Computed properties of CsKScBiS4 (P2/m)

CsKScBiS4 was built from K2ScBiTe4 (P2/m) by replacing 50% of the K by Cs in an ordered pattern, then replacing Te by S.

How was it computed?
Structure relaxed by r2SCAN in a DFT program. Also run on that structure: the hybrid HSE06. Relaxed separately: PBEsol.

Computing times, on virtual CPUs of a shared AMD EPYC server
Method | k-points | One run
r2SCAN | 4×6×3 | 42 s on 1 CPU
PBEsol | 4×6×3 | 24 s on 1 CPU
r2SCAN+D3(BJ) | 4×6×3 | 21 s on 1 CPU
HSE06 | 2×4×2 | 41 s on 1 CPU
One run is the wall time to compute the 8-atom cell from scratch, at fixed geometry with those k-points, plus any analysis of its bands, orbitals and charges, which differs between methods.

Spin-orbit coupling is left out of the properties listed below, though the crystal holds Bi. The formation energy's elemental references include the S8 molecule.

Where are the atoms?
The crystal is monoclinic (P2/m). Its primitive cell in extended XYZ format, in Å:
8
Lattice="7.031 0 0.0047 0 3.985 0 -2.2653 0 7.6577" pbc="T T T"
Cs 0 0 0
K 3.515 1.992 0.002
Sc 2.383 0 3.831
S 0.219 0 5.333
S 4.546 0 2.329
S 1.341 1.992 2.43
S 3.424 1.992 5.232
Bi -1.133 1.992 3.829

Cs has 6 S at 3.40 to 3.42 Å; K has 6 S at 3.23 to 3.26 Å; Sc has 6 S at 2.63 to 2.65 Å.

What does the calculation predict?
Band gap (eV): r2SCAN gives 2.18, HSE06 gives 2.57, PBEsol gives 1.77
Formation energy (eV/atom): r2SCAN gives −1.466, PBEsol gives −1.301
Volume per atom (Å³): r2SCAN gives 26.82, PBEsol gives 25.93
Mean static permittivity: r2SCAN gives 21.1, PBEsol gives 20.0
Bulk modulus (GPa): PBEsol gives 47

In r2SCAN the valence edge is mainly S p; the conduction edge is mainly Sc d.

What is known of its stability?
At 0 K, r2SCAN finds no imaginary vibration at the zone centre.